Relaxed structures: Nb2Co2In

Films of Nb2Co2In with (101) faces were cut to different thicknesses. Each has the bulk's composition, and bare surfaces. Indices refer to the conventional cell of the ordered crystal (P4/mbm). The in-plane lattice was held at the bulk's, and all atoms relaxed.

The (101) surface of Nb2Co2In (P4/mbm), 4.2 Å film, relaxed in r2SCAN:
15
Lattice="7.0296 0 0 0 7.6704 0 0 0 16.7413" pbc="T T F"
Nb 5.977 2.181 6.732
In 0.034 7.064 6.682
Co 2.614 6.415 6.782
Co 4.557 0.197 7.235
Nb 1.284 4.493 7.663
Co 0.922 1.871 8.004
Nb 4.725 5.437 8.04
In 3.515 2.604 8.371
Co 6.108 3.337 8.738
Nb 2.305 7.442 8.701
Nb 5.746 0.715 9.079
Co 2.473 5.011 9.507
Nb 1.052 3.027 10.01
Co 4.416 6.464 9.959
In 6.995 5.814 10.059

The (101) surface of Nb2Co2In (P4/mbm), 4.2 Å film, relaxed in PBEsol:
15
Lattice="6.9853 0 0 0 7.6239 0 0 0 16.7413" pbc="T T F"
Nb 5.921 2.168 6.743
In 0.031 7.015 6.699
Co 2.605 6.317 6.78
Co 4.504 0.188 7.252
Nb 1.252 4.461 7.66
Co 0.916 1.86 7.99
Nb 4.705 5.408 8.045
In 3.493 2.588 8.371
Nb 2.281 7.392 8.697
Co 6.07 3.316 8.752
Nb 5.733 0.715 9.082
Co 2.481 4.988 9.49
Nb 1.065 3.009 9.998
In 6.955 5.785 10.042
Co 4.38 6.483 9.962

The (101) surface of Nb2Co2In (P4/mbm), 5.6 Å film, relaxed in r2SCAN:
20
Lattice="7.0296 0 0 0 7.6704 0 0 0 18.1406" pbc="T T F"
In 0.058 7.103 6.803
Nb 5.939 2.149 6.878
Co 2.572 5.875 6.887
Co 4.691 0.264 7.629
Nb 0.869 4.389 7.604
In 3.308 2.722 7.762
Nb 4.85 5.412 7.914
Co 0.844 1.852 8.146
Nb 2.459 7.563 8.517
Co 6.044 3.388 8.911
Co 2.529 5.04 9.229
Nb 5.974 0.865 9.624
Co 4.359 6.575 9.994
Nb 1.335 3.016 10.226
In 6.822 5.706 10.378
Co 1.176 0.493 10.512
Nb 4.384 4.039 10.537
In 3.572 1.324 11.338
Co 6.086 2.553 11.254
Nb 2.425 6.278 11.263

The (101) surface of Nb2Co2In (P4/mbm), 5.6 Å film, relaxed in PBEsol:
20
Lattice="6.9853 0 0 0 7.6239 0 0 0 18.1406" pbc="T T F"
In 0.055 7.07 6.832
Nb 5.893 2.155 6.886
Co 2.579 5.869 6.881
Co 4.637 0.257 7.604
Nb 0.868 4.374 7.607
In 3.293 2.698 7.813
Nb 4.828 5.374 7.916
Co 0.834 1.838 8.156
Nb 2.429 7.51 8.537
Co 6.018 3.364 8.931
Co 2.525 5.012 9.209
Nb 5.921 0.866 9.604
Co 4.326 6.539 9.984
Nb 1.336 3.002 10.225
In 6.786 5.678 10.328
Co 1.145 0.495 10.536
Nb 4.36 4.003 10.534
In 3.548 1.307 11.309
Co 6.071 2.508 11.26
Nb 2.4 6.222 11.255

The (101) surface of Nb2Co2In (P4/mbm), 7.0 Å film, relaxed in r2SCAN:
25
Lattice="7.0296 0 0 0 7.6704 0 0 0 19.5399" pbc="T T F"
Nb 6.006 2.231 6.769
In 0.129 7.139 6.814
Co 2.681 6.26 6.95
Co 4.617 0.283 7.277
Nb 1.064 4.395 7.542
In 3.433 2.728 8.012
Nb 4.801 5.504 8.011
Co 0.845 1.846 8.086
Nb 2.538 0.002 8.773
Co 6.095 3.423 8.833
Nb 5.708 0.912 9.297
Co 2.607 5.123 9.268
In 0 5.824 9.77
Nb 1.321 3.065 10.243
Co 4.423 6.524 10.272
Co 0.935 0.554 10.707
Nb 4.492 3.975 10.766
In 3.597 1.249 11.527
Co 6.185 2.131 11.453
Nb 2.229 6.143 11.529
Nb 5.966 7.253 11.997
Co 2.413 3.694 12.263
Co 4.349 5.388 12.59
In 6.9 4.508 12.726
Nb 1.024 1.746 12.77

The (101) surface of Nb2Co2In (P4/mbm), 7.0 Å film, relaxed in PBEsol:
25
Lattice="6.9853 0 0 0 7.6239 0 0 0 19.5399" pbc="T T F"
Nb 5.977 2.224 6.811
In 0.136 7.092 6.855
Co 2.685 6.203 6.953
Co 4.553 0.263 7.226
Nb 1.047 4.363 7.554
In 3.413 2.716 8.03
Nb 4.786 5.474 8.009
Co 0.849 1.815 8.122
Nb 2.544 0.001 8.79
Co 6.058 3.39 8.87
Nb 5.656 0.875 9.284
Co 2.599 5.095 9.257
In 0 5.788 9.77
Nb 1.329 3.078 10.256
Co 4.386 6.482 10.283
Co 0.928 0.563 10.67
Nb 4.441 3.951 10.75
Co 6.136 2.138 11.418
In 3.572 1.237 11.51
Nb 2.2 6.103 11.531
Nb 5.938 7.214 11.985
Co 2.433 3.69 12.314
Co 4.301 5.373 12.587
Nb 1.009 1.729 12.729
In 6.849 4.484 12.684

The (101) surface of Nb2Co2In (P4/mbm), 8.4 Å film, relaxed in r2SCAN:
30
Lattice="7.0296 0 0 0 7.6704 0 0 0 20.9392" pbc="T T F"
Nb 5.945 2.111 6.737
In 0.135 7.07 6.791
Co 2.67 5.928 7.044
Co 4.61 0.259 7.314
Nb 0.956 4.318 7.57
In 3.376 2.697 8.01
Nb 4.815 5.494 8.001
Co 0.801 1.792 8.081
Nb 2.467 7.569 8.702
Co 6.062 3.384 8.773
Nb 5.753 0.851 9.328
Co 2.578 5.019 9.391
In 0 5.862 9.855
Nb 1.117 3.111 10.275
Co 4.409 6.542 10.267
Co 0.894 0.654 10.672
Nb 4.631 4.086 10.664
In 3.515 1.335 11.084
Co 6.093 2.178 11.549
Nb 2.238 6.346 11.611
Co 2.547 3.813 12.166
Nb 5.982 7.298 12.237
Nb 1.3 1.703 12.938
In 6.891 4.5 12.929
Co 4.316 5.405 12.858
Nb 4.471 2.878 13.369
Co 1.095 6.937 13.625
Co 6.184 1.268 13.896
In 3.65 0.126 14.148
Nb 2.431 5.086 14.202

The (101) surface of Nb2Co2In (P4/mbm), 8.4 Å film, relaxed in PBEsol:
30
Lattice="6.9853 0 0 0 7.6239 0 0 0 20.9392" pbc="T T F"
Nb 5.917 2.115 6.758
In 0.134 7.053 6.823
Co 2.673 5.962 7
Co 4.553 0.243 7.257
Nb 0.984 4.333 7.591
In 3.36 2.678 8.041
Nb 4.791 5.48 8.017
Co 0.804 1.79 8.108
Nb 2.468 7.519 8.727
Co 6.026 3.38 8.761
Nb 5.676 0.852 9.319
Co 2.566 5.001 9.369
In 6.974 5.836 9.855
Nb 1.102 3.116 10.285
Co 4.363 6.49 10.299
Co 0.87 0.663 10.641
Nb 4.594 4.036 10.654
In 3.482 1.317 11.084
Co 6.059 2.152 11.57
Nb 2.183 6.3 11.62
Co 2.534 3.773 12.178
Nb 5.96 7.258 12.213
Co 4.296 5.363 12.831
Nb 1.298 1.672 12.922
In 6.852 4.474 12.898
Nb 4.476 2.82 13.348
Co 1.06 6.91 13.682
Co 6.166 1.19 13.939
In 3.627 0.099 14.116
Nb 2.424 5.037 14.181
